Na2LaSbS4 (P2/m)

This crystal was modelled from Na2LaSbTe4 (P2/m) by replacing Te by S.

How was it computed?
The geometry is from r2SCAN (our DFT code, 500 eV cutoff) under symmetry constraints. Values from the hybrid HSE06 (our DFT code) and PBEsol (our DFT code) follow a separate relaxation.

Computing times, on virtual CPUs of a shared AMD EPYC server
Method | k-points | One run
r2SCAN (our DFT code) | 3×6×3 | 34 s on 1 CPU
PBEsol (our DFT code) | 3×6×3 | 21 s on 1 CPU
r2SCAN+D3(BJ)-ATM (our DFT code) | 3×6×3 | 18 s on 1 CPU
TASK (VASP) | 3×6×3 | not given
HSE06 (our DFT code) | 2×4×2 | 39 s on 1 CPU
HSEsol (our DFT code) | 2×4×2 | 51 s on 1 CPU
One run is the wall time to compute the 8-atom cell from scratch, at fixed geometry with those k-points, plus any analysis of its bands, orbitals and charges, which differs between methods. Semilocal runs correct the energies, forces and stresses of HSE06 (our DFT code) and HSEsol (our DFT code) for a coarse k-mesh, and a single run's time leaves them out.

A machine-learned potential finds that this structure, once disturbed, distorts and gains at least 6 meV per atom. Spin-orbit coupling is left out of the properties listed below, though the crystal holds Sb. The formation energy's elemental references include the S8 molecule. The HSE06 k-mesh is coarse, which can put its gap about 0.05 eV off.

Where are the atoms?
The crystal is monoclinic (P2/m). Its primitive cell in POSCAR format:
Na2LaSbS4
1.0
7.1112 0 0.0001
0 4.099 0
-2.3609 0 6.6453
Na Sb S La
2 1 4 1
Direct
0 0 0
0.5 0.5 0
0.5 0 0.5
0.256 0 0.7358
0.744 0 0.2642
0.2645 0.5 0.2668
0.7355 0.5 0.7332
0 0.5 0.5

What is known of its stability?
At 0 K, PBEsol finds it unstable, with imaginary vibration at the zone centre (down to 42i cm⁻¹).

What does the calculation predict?
Property | Method and value
Band gap (eV) | r2SCAN gives 1.57, HSE06 gives 1.89, PBEsol gives 1.28
Formation energy (eV/atom) | r2SCAN gives −1.451, HSE06 gives −1.355, PBEsol gives −1.276
Volume per atom (Å³) | r2SCAN gives 24.21, HSE06 gives 24.20, PBEsol gives 23.63
Bulk modulus (GPa) | r2SCAN gives 44, HSE06 gives 43, PBEsol gives 43
Harmonic-mean hole mass (m_e) | r2SCAN gives 0.53, PBEsol gives 0.49
Long-wavelength refractive index | PBEsol gives 2.69

In r2SCAN the gap is indirect; the valence edge is mainly S p and Sb s.